Relaxed structures: La2Pd3AgGe4

In La2Pd3AgGe4, one Ge atom in 12 (site 1 of 3) was replaced by Si or Ga. All runs used one cell of 30 atoms, in which the atoms and the lattice relaxed.

La2Pd3AgGe4 (C222), relaxed in r2SCAN:
{"group": "C222", "cell": {"a": 6.206, "b": 6.231, "c": 10.259}, "sites": [["Ag", "2b", 0, 0.5, 0], ["Ge", "2c", 0, 0.5, 0.5], ["Ge", "2d", 0, 0, 0.5], ["Ge", "4k", 0.25, 0.25, 0.137], ["La", "4k", 0.25, 0.25, 0.7453], ["Pd", "2a", 0, 0, 0], ["Pd", "4k", 0.25, 0.25, 0.3793]]}

La2Pd3AgGe4 (C222), relaxed in PBEsol:
{"group": "C222", "cell": {"a": 6.146, "b": 6.169, "c": 10.173}, "sites": [["Ag", "2b", 0, 0.5, 0], ["Ge", "2c", 0, 0.5, 0.5], ["Ge", "2d", 0, 0, 0.5], ["Ge", "4k", 0.25, 0.25, 0.1365], ["La", "4k", 0.25, 0.25, 0.745], ["Pd", "2a", 0, 0, 0], ["Pd", "4k", 0.25, 0.25, 0.3781]]}

La2Pd3AgGe4 (C222), relaxed in HSE06:
{"group": "C222", "cell": {"a": 6.193, "b": 6.22, "c": 10.25}, "sites": [["Ag", "2b", 0, 0.5, 0], ["Ge", "2c", 0, 0.5, 0.5], ["Ge", "2d", 0, 0, 0.5], ["Ge", "4k", 0.25, 0.25, 0.1373], ["La", "4k", 0.25, 0.25, 0.7449], ["Pd", "2a", 0, 0, 0], ["Pd", "4k", 0.25, 0.25, 0.3802]]}

La2Pd3AgGe4 (C222), relaxed in HSE12s:
{"group": "C222", "cell": {"a": 6.196, "b": 6.22, "c": 10.249}, "sites": [["Ag", "2b", 0, 0.5, 0], ["Ge", "2c", 0, 0.5, 0.5], ["Ge", "2d", 0, 0, 0.5], ["Ge", "4k", 0.25, 0.25, 0.1375], ["La", "4k", 0.25, 0.25, 0.7453], ["Pd", "2a", 0, 0, 0], ["Pd", "4k", 0.25, 0.25, 0.3805]]}

Si substituting for Ge (site 1 of 3) in La2Pd3AgGe4 (C222), 1 in 12, relaxed in r2SCAN:
{"group": "C222", "cell": {"a": 6.196, "b": 18.653, "c": 10.244}, "sites": [["Ag", "2b", 0, 0.5, 0], ["Ag", "4g", 0, 0.1668, 0], ["Ge", "2d", 0, 0, 0.5], ["Ge", "4h", 0, 0.1648, 0.5], ["Ge", "4h", 0, 0.3337, 0.5], ["Ge", "4k", 0.25, 0.25, 0.8622], ["Ge", "8l", 0.2498, 0.4166, 0.138], ["La", "4k", 0.25, 0.25, 0.256], ["La", "8l", 0.2489, 0.0835, 0.7452], ["Pd", "2a", 0, 0, 0], ["Pd", "4g", 0, 0.3334, 0], ["Pd", "4k", 0.25, 0.25, 0.6189], ["Pd", "8l", 0.2426, 0.4194, 0.3818], ["Si", "2c", 0, 0.5, 0.5]]}

Si substituting for Ge (site 1 of 3) in La2Pd3AgGe4 (C222), 1 in 12, relaxed in PBEsol:
{"group": "C222", "cell": {"a": 6.141, "b": 18.475, "c": 10.15}, "sites": [["Ag", "2b", 0, 0.5, 0], ["Ag", "4g", 0, 0.1667, 0], ["Ge", "2d", 0, 0, 0.5], ["Ge", "4h", 0, 0.165, 0.5], ["Ge", "4h", 0, 0.3335, 0.5], ["Ge", "4k", 0.25, 0.25, 0.8629], ["Ge", "8l", 0.2499, 0.4166, 0.1377], ["La", "4k", 0.25, 0.25, 0.2561], ["La", "8l", 0.2491, 0.0834, 0.7447], ["Pd", "2a", 0, 0, 0], ["Pd", "4g", 0, 0.3334, 0], ["Pd", "4k", 0.25, 0.25, 0.6203], ["Pd", "8l", 0.2432, 0.4191, 0.3808], ["Si", "2c", 0, 0.5, 0.5]]}

Si substituting for Ge (site 1 of 3) in La2Pd3AgGe4 (C222), 1 in 12, relaxed in HSE06:
{"group": "C222", "cell": {"a": 6.181, "b": 18.615, "c": 10.236}, "sites": [["Ag", "2b", 0, 0.5, 0], ["Ag", "4g", 0, 0.1666, 0], ["Ge", "2d", 0, 0, 0.5], ["Ge", "4h", 0, 0.1649, 0.5], ["Ge", "4h", 0, 0.3336, 0.5], ["Ge", "4k", 0.25, 0.25, 0.8619], ["Ge", "8l", 0.2498, 0.4167, 0.1387], ["La", "4k", 0.25, 0.25, 0.256], ["La", "8l", 0.249, 0.0834, 0.7446], ["Pd", "2a", 0, 0, 0], ["Pd", "4g", 0, 0.3335, 0], ["Pd", "4k", 0.25, 0.25, 0.6177], ["Pd", "8l", 0.2427, 0.4192, 0.3832], ["Si", "2c", 0, 0.5, 0.5]]}

Ga substituting for Ge (site 1 of 3) in La2Pd3AgGe4 (C222), 1 in 12, relaxed in r2SCAN:
{"group": "C222", "cell": {"a": 6.204, "b": 18.637, "c": 10.282}, "sites": [["Ag", "2b", 0, 0.5, 0], ["Ag", "4g", 0, 0.1676, 0], ["Ga", "2c", 0, 0.5, 0.5], ["Ge", "2d", 0, 0, 0.5], ["Ge", "4h", 0, 0.1659, 0.5], ["Ge", "4h", 0, 0.3358, 0.5], ["Ge", "4k", 0.25, 0.25, 0.8603], ["Ge", "8l", 0.249, 0.4164, 0.1365], ["La", "4k", 0.25, 0.25, 0.2559], ["La", "8l", 0.249, 0.0839, 0.7476], ["Pd", "2a", 0, 0, 0], ["Pd", "4g", 0, 0.3327, 0], ["Pd", "4k", 0.25, 0.25, 0.6172], ["Pd", "8l", 0.2482, 0.0827, 0.3775]]}

Ga substituting for Ge (site 1 of 3) in La2Pd3AgGe4 (C222), 1 in 12, relaxed in PBEsol:
{"group": "C222", "cell": {"a": 6.145, "b": 18.455, "c": 10.193}, "sites": [["Ag", "2b", 0, 0.5, 0], ["Ag", "4g", 0, 0.1674, 0], ["Ga", "2c", 0, 0.5, 0.5], ["Ge", "2d", 0, 0, 0.5], ["Ge", "4h", 0, 0.1662, 0.5], ["Ge", "4h", 0, 0.3355, 0.5], ["Ge", "4k", 0.25, 0.25, 0.861], ["Ge", "8l", 0.249, 0.4163, 0.136], ["La", "4k", 0.25, 0.25, 0.256], ["La", "8l", 0.2491, 0.0838, 0.747], ["Pd", "2a", 0, 0, 0], ["Pd", "4g", 0, 0.3326, 0], ["Pd", "4k", 0.25, 0.25, 0.619], ["Pd", "8l", 0.248, 0.083, 0.3764]]}

Ga substituting for Ge (site 1 of 3) in La2Pd3AgGe4 (C222), 1 in 12, relaxed in HSE06:
{"group": "C222", "cell": {"a": 6.195, "b": 18.613, "c": 10.273}, "sites": [["Ag", "2b", 0, 0.5, 0], ["Ag", "4g", 0, 0.1676, 0], ["Ga", "2c", 0, 0.5, 0.5], ["Ge", "2d", 0, 0, 0.5], ["Ge", "4h", 0, 0.166, 0.5], ["Ge", "4h", 0, 0.3357, 0.5], ["Ge", "4k", 0.25, 0.25, 0.8598], ["Ge", "8l", 0.2488, 0.4164, 0.1369], ["La", "4k", 0.25, 0.25, 0.2559], ["La", "8l", 0.2486, 0.084, 0.7479], ["Pd", "2a", 0, 0, 0], ["Pd", "4g", 0, 0.3328, 0], ["Pd", "4k", 0.25, 0.25, 0.6161], ["Pd", "8l", 0.2478, 0.083, 0.3782]]}

Ga substituting for Ge (site 1 of 3) in La2Pd3AgGe4 (C222), 1 in 12, relaxed in HSE12s:
{"group": "C222", "cell": {"a": 6.199, "b": 18.621, "c": 10.264}, "sites": [["Ag", "2b", 0, 0.5, 0], ["Ag", "4g", 0, 0.1676, 0], ["Ga", "2c", 0, 0.5, 0.5], ["Ge", "2d", 0, 0, 0.5], ["Ge", "4h", 0, 0.166, 0.5], ["Ge", "4h", 0, 0.3357, 0.5], ["Ge", "4k", 0.25, 0.25, 0.8597], ["Ge", "8l", 0.2488, 0.4164, 0.1371], ["La", "4k", 0.25, 0.25, 0.2556], ["La", "8l", 0.2485, 0.0841, 0.7484], ["Pd", "2a", 0, 0, 0], ["Pd", "4g", 0, 0.3329, 0], ["Pd", "4k", 0.25, 0.25, 0.6155], ["Pd", "8l", 0.2478, 0.0829, 0.3787]]}
